Computed properties of Sc4Ir2CoNi (R-3m)

This crystal was modelled from Sc2IrCo (Fm-3m) by making a 1 + 1 superlattice of Co and Ni (111) planes.

PBEsol: plane-wave DFT (our DFT code), gave the structure
HSE06: hybrid DFT (our DFT code), relaxed for itself
MACE-MPA-0: machine-learned potential, relaxed for itself
r2SCAN: meta-GGA DFT (our DFT code), relaxed for itself

Computing times, on virtual CPUs of a shared AMD EPYC server
Method | k-points | One run
PBEsol (our DFT code) | 9×9×9 | 53 s on 1 CPU
r2SCAN (our DFT code) | 9×9×9 | 58 s on 1 CPU
mBEEF (VASP) | 9×9×9 | not given
HSE06 (our DFT code) | 9×9×9 | 53 s on 16 CPUs
MACE-MPA-0 | n/a | under 1 s on 1 CPU
One run is the wall time to compute the 8-atom cell from scratch, at fixed geometry with those k-points, plus any analysis of its bands, orbitals and charges, which differs between methods.

The properties listed below are for a state with no moment on Co or Ni. HSE06 tends to make a metal's bands too wide and its moments too large, so a GGA is often nearer to measurement. The density of states is a broadened average over interpolated bands, and can be 20% or more from the value at the Fermi level itself.

{"space_group": "R-3m (No. 166, hexagonal axes)", "abc_angstrom": [4.456, 4.456, 21.821], "angles": [90, 90, 120], "sites": [["Sc", "6c", 0, 0, 0.1257], ["Sc", "6c", 0, 0, 0.3757], ["Ni", "3a", 0, 0, 0], ["Co", "3b", 0, 0, 0.5], ["Ir", "6c", 0, 0, 0.2501]]}

Formation energy (eV/atom): PBEsol gives −0.740, HSE06 gives −0.796, MACE-MPA-0 gives −0.752, r2SCAN gives −0.777
Volume per atom (Å³): PBEsol gives 15.64, HSE06 gives 16.00, MACE-MPA-0 gives 16.36, r2SCAN gives 16.00
Bulk modulus (GPa): PBEsol gives 153, MACE-MPA-0 gives 140, r2SCAN gives 150
Density of states within 0.4 eV of E_F (states/eV per atom): PBEsol gives 0.52, HSE06 gives 0.45, r2SCAN gives 0.51
Shear modulus (GPa): PBEsol gives 51, MACE-MPA-0 gives 57, r2SCAN gives 51
Debye temperature from elasticity (K): PBEsol gives 318, MACE-MPA-0 gives 337, r2SCAN gives 318

It has no band gap in PBEsol. It has none in HSE06 either.

At 0 K, PBEsol finds no imaginary vibration at the zone centre.